Relaxed structures: YPdAuIn

One point defect at a time was put into YPdAuIn: Pd vacancy; Au-on-Pd antisite; Y-on-In antisite. The perfect cell has 32 atoms. Its lattice was held, and the atoms relaxed.

YPdAuIn (F-43m), relaxed in r2SCAN:
{"group": "F-43m", "cell": {"a": 6.853}, "sites": [["Au", "4c", 0.25, 0.25, 0.25], ["In", "4b", 0, 0, 0.5], ["Pd", "4d", 0.25, 0.25, 0.75], ["Y", "4a", 0, 0, 0]]}

YPdAuIn (F-43m), relaxed in PBEsol:
{"group": "F-43m", "cell": {"a": 6.791}, "sites": [["Au", "4c", 0.25, 0.25, 0.25], ["In", "4b", 0, 0, 0.5], ["Pd", "4d", 0.25, 0.25, 0.75], ["Y", "4a", 0, 0, 0]]}

A neutral Pd vacancy in YPdAuIn (F-43m), 32-atom cell, relaxed in r2SCAN:
{"group": "F-43m", "cell": {"a": 13.705}, "sites": [["Au", "4a", 0, 0, 0], ["Au", "4b", 0, 0, 0.5], ["Au", "24g", 0.0019, 0.25, 0.75], ["In", "16e", 0.1226, 0.1226, 0.8774], ["In", "16e", 0.1247, 0.1247, 0.3753], ["Pd", "4c", 0.25, 0.25, 0.25], ["Pd", "24f", 0, 0, 0.2525], ["Y", "16e", 0.1258, 0.1258, 0.1258], ["Y", "16e", 0.1272, 0.1272, 0.6272]]}

A neutral Pd vacancy in YPdAuIn (F-43m), 32-atom cell, relaxed in PBEsol:
{"group": "F-43m", "cell": {"a": 13.581}, "sites": [["Au", "4a", 0, 0, 0], ["Au", "4b", 0, 0, 0.5], ["Au", "24g", 0.0009, 0.25, 0.75], ["In", "16e", 0.1228, 0.1228, 0.8772], ["In", "16e", 0.1245, 0.1245, 0.3755], ["Pd", "4c", 0.25, 0.25, 0.25], ["Pd", "24f", 0, 0, 0.2525], ["Y", "16e", 0.1256, 0.1256, 0.1256], ["Y", "16e", 0.1276, 0.1276, 0.6276]]}

A neutral Au-on-Pd antisite in YPdAuIn (F-43m), 32-atom cell, relaxed in r2SCAN:
{"group": "F-43m", "cell": {"a": 13.705}, "sites": [["Au", "4a", 0, 0, 0], ["Au", "4b", 0, 0, 0.5], ["Au", "4d", 0.25, 0.25, 0.75], ["Au", "24g", 0.0024, 0.25, 0.25], ["In", "16e", 0.1233, 0.1233, 0.8767], ["In", "16e", 0.1248, 0.1248, 0.3752], ["Pd", "4c", 0.25, 0.25, 0.25], ["Pd", "24f", 0, 0, 0.2503], ["Y", "16e", 0.1247, 0.1247, 0.6247], ["Y", "16e", 0.125, 0.125, 0.125]]}

A neutral Au-on-Pd antisite in YPdAuIn (F-43m), 32-atom cell, relaxed in PBEsol:
{"group": "F-43m", "cell": {"a": 13.581}, "sites": [["Au", "4a", 0, 0, 0], ["Au", "4b", 0, 0, 0.5], ["Au", "4d", 0.25, 0.25, 0.75], ["Au", "24g", 0.0019, 0.25, 0.25], ["In", "16e", 0.1234, 0.1234, 0.8766], ["In", "16e", 0.1249, 0.1249, 0.3751], ["Pd", "4c", 0.25, 0.25, 0.25], ["Pd", "24f", 0, 0, 0.2503], ["Y", "16e", 0.1246, 0.1246, 0.6246], ["Y", "16e", 0.1251, 0.1251, 0.1251]]}

A neutral Y-on-In antisite in YPdAuIn (F-43m), 32-atom cell, relaxed in r2SCAN:
{"group": "F-43m", "cell": {"a": 13.705}, "sites": [["Au", "16e", 0.1237, 0.1237, 0.3763], ["Au", "16e", 0.1268, 0.1268, 0.8732], ["In", "4c", 0.25, 0.25, 0.25], ["In", "24f", 0, 0, 0.2496], ["Pd", "16e", 0.1221, 0.1221, 0.1221], ["Pd", "16e", 0.1267, 0.1267, 0.6267], ["Y", "4a", 0, 0, 0], ["Y", "4b", 0, 0, 0.5], ["Y", "4d", 0.25, 0.25, 0.75], ["Y", "24g", 0.0057, 0.25, 0.25]]}

A neutral Y-on-In antisite in YPdAuIn (F-43m), 32-atom cell, relaxed in PBEsol:
{"group": "F-43m", "cell": {"a": 13.581}, "sites": [["Au", "16e", 0.1239, 0.1239, 0.3761], ["Au", "16e", 0.1264, 0.1264, 0.8736], ["In", "4c", 0.25, 0.25, 0.25], ["In", "24f", 0, 0, 0.2497], ["Pd", "16e", 0.1227, 0.1227, 0.1227], ["Pd", "16e", 0.1267, 0.1267, 0.6267], ["Y", "4a", 0, 0, 0], ["Y", "4b", 0, 0, 0.5], ["Y", "4d", 0.25, 0.25, 0.75], ["Y", "24g", 0.0052, 0.25, 0.25]]}
